Relaxed structures: Li2TaNbS6

In Li2TaNbS6, every Ta atom was replaced by V, Sb or Bi. Each began in the structure of Li2TaNbS6, and the atoms and the lattice relaxed within its symmetry.

Li2BiNbS6 (R-3), held on the lattice of Li2TaNbS6, relaxed in PBEsol (VASP):
{"group": "R-3", "cell": {"a": 6.217, "c": 16.521}, "sites": [["Bi", "3a", 0, 0, 0], ["Li", "6c", 0, 0, 0.1773], ["Nb", "3b", 0, 0, 0.5], ["S", "18f", 0.0042, 0.6365, 0.0826]]}
